Relaxed structures: Mg2YCu2Ge2

In Mg2YCu2Ge2, one Ge atom in 14 was replaced by Si or As. All runs used one cell of 49 atoms, in which the atoms and the lattice relaxed.

Mg2YCu2Ge2 (R-3m), relaxed in r2SCAN:
{"group": "R-3m", "cell": {"a": 4.217, "c": 24.314}, "sites": [["Cu", "6c", 0, 0, 0.4153], ["Ge", "6c", 0, 0, 0.2559], ["Mg", "6c", 0, 0, 0.1338], ["Y", "3a", 0, 0, 0]]}

Mg2YCu2Ge2 (R-3m), relaxed in PBEsol:
{"group": "R-3m", "cell": {"a": 4.201, "c": 24.096}, "sites": [["Cu", "6c", 0, 0, 0.4139], ["Ge", "6c", 0, 0, 0.2576], ["Mg", "6c", 0, 0, 0.1337], ["Y", "3a", 0, 0, 0]]}

Si substituting for Ge in Mg2YCu2Ge2 (R-3m), 1 in 14, relaxed in r2SCAN:
{"group": "R3", "cell": {"a": 11.147, "c": 24.313}, "sites": [["Cu", "3a", 0, 0, 0.4155], ["Cu", "3a", 0, 0, 0.5849], ["Cu", "9b", 0.0478, 0.2381, 0.2516], ["Cu", "9b", 0.0479, 0.2384, 0.0822], ["Cu", "9b", 0.1429, 0.7143, 0.5845], ["Cu", "9b", 0.1473, 0.7131, 0.4146], ["Ge", "3a", 0, 0, 0.2561], ["Ge", "9b", 0.0475, 0.2381, 0.9228], ["Ge", "9b", 0.0483, 0.2386, 0.4109], ["Ge", "9b", 0.1425, 0.714, 0.2557], ["Ge", "9b", 0.1425, 0.7147, 0.7441], ["Mg", "3a", 0, 0, 0.1336], ["Mg", "3a", 0, 0, 0.866], ["Mg", "9b", 0.0467, 0.2379, 0.5328], ["Mg", "9b", 0.0473, 0.2368, 0.8003], ["Mg", "9b", 0.1413, 0.7131, 0.1336], ["Mg", "9b", 0.1436, 0.7148, 0.8663], ["Si", "3a", 0, 0, 0.7446], ["Y", "3a", 0, 0, 0], ["Y", "9b", 0.0471, 0.2367, 0.6668], ["Y", "9b", 0.1426, 0.7142, 0.0001]]}

Si substituting for Ge in Mg2YCu2Ge2 (R-3m), 1 in 14, relaxed in PBEsol:
{"group": "R3", "cell": {"a": 11.101, "c": 24.099}, "sites": [["Cu", "3a", 0, 0, 0.4138], ["Cu", "3a", 0, 0, 0.5859], ["Cu", "9b", 0.0465, 0.8137, 0.2535], ["Cu", "9b", 0.0476, 0.8096, 0.0807], ["Cu", "9b", 0.1429, 0.4283, 0.586], ["Cu", "9b", 0.143, 0.4285, 0.4136], ["Ge", "3a", 0, 0, 0.7423], ["Ge", "9b", 0.0474, 0.8092, 0.4093], ["Ge", "9b", 0.048, 0.8092, 0.9241], ["Ge", "9b", 0.1427, 0.4286, 0.7423], ["Ge", "9b", 0.143, 0.428, 0.2574], ["Mg", "3a", 0, 0, 0.1339], ["Mg", "3a", 0, 0, 0.8665], ["Mg", "9b", 0.0465, 0.808, 0.5331], ["Mg", "9b", 0.0481, 0.8102, 0.8003], ["Mg", "9b", 0.1422, 0.4288, 0.1337], ["Mg", "9b", 0.1437, 0.4298, 0.8664], ["Si", "3a", 0, 0, 0.257], ["Y", "3a", 0, 0, 0], ["Y", "9b", 0.0476, 0.8093, 0.6666], ["Y", "9b", 0.1438, 0.4299, 0.9999]]}

As substituting for Ge in Mg2YCu2Ge2 (R-3m), 1 in 14, relaxed in r2SCAN:
{"group": "R3", "cell": {"a": 11.141, "c": 24.338}, "sites": [["As", "3a", 0, 0, 0.2543], ["Cu", "3a", 0, 0, 0.4153], ["Cu", "3a", 0, 0, 0.5831], ["Cu", "9b", 0.0476, 0.8083, 0.2496], ["Cu", "9b", 0.0477, 0.8096, 0.0841], ["Cu", "9b", 0.1424, 0.4283, 0.4167], ["Cu", "9b", 0.1442, 0.4282, 0.585], ["Ge", "3a", 0, 0, 0.7434], ["Ge", "9b", 0.0478, 0.8097, 0.4097], ["Ge", "9b", 0.0491, 0.8105, 0.9233], ["Ge", "9b", 0.1429, 0.4285, 0.7441], ["Ge", "9b", 0.143, 0.4284, 0.2566], ["Mg", "3a", 0, 0, 0.1339], ["Mg", "3a", 0, 0, 0.866], ["Mg", "9b", 0.0462, 0.8092, 0.8004], ["Mg", "9b", 0.0488, 0.8098, 0.5326], ["Mg", "9b", 0.1376, 0.4228, 0.8649], ["Mg", "9b", 0.1452, 0.4307, 0.1337], ["Y", "3a", 0, 0, 0.0004], ["Y", "9b", 0.0475, 0.8091, 0.6669], ["Y", "9b", 0.1423, 0.428, 0.0001]]}

As substituting for Ge in Mg2YCu2Ge2 (R-3m), 1 in 14, relaxed in PBEsol:
{"group": "R3", "cell": {"a": 11.101, "c": 24.137}, "sites": [["As", "3a", 0, 0, 0.2561], ["Cu", "3a", 0, 0, 0.4138], ["Cu", "3a", 0, 0, 0.5855], ["Cu", "9b", 0.0476, 0.8087, 0.252], ["Cu", "9b", 0.0477, 0.8095, 0.0817], ["Cu", "9b", 0.1424, 0.4284, 0.4144], ["Cu", "9b", 0.1441, 0.4282, 0.5871], ["Ge", "3a", 0, 0, 0.7419], ["Ge", "9b", 0.0478, 0.8096, 0.4084], ["Ge", "9b", 0.049, 0.8104, 0.9247], ["Ge", "9b", 0.1428, 0.4285, 0.7425], ["Ge", "9b", 0.143, 0.4284, 0.258], ["Mg", "3a", 0, 0, 0.1335], ["Mg", "3a", 0, 0, 0.8664], ["Mg", "9b", 0.0462, 0.8092, 0.8], ["Mg", "9b", 0.0486, 0.8099, 0.533], ["Mg", "9b", 0.138, 0.4231, 0.8654], ["Mg", "9b", 0.1448, 0.4303, 0.1333], ["Y", "3a", 0, 0, 0.0003], ["Y", "9b", 0.0475, 0.8091, 0.6669], ["Y", "9b", 0.1429, 0.4287, 0.0001]]}
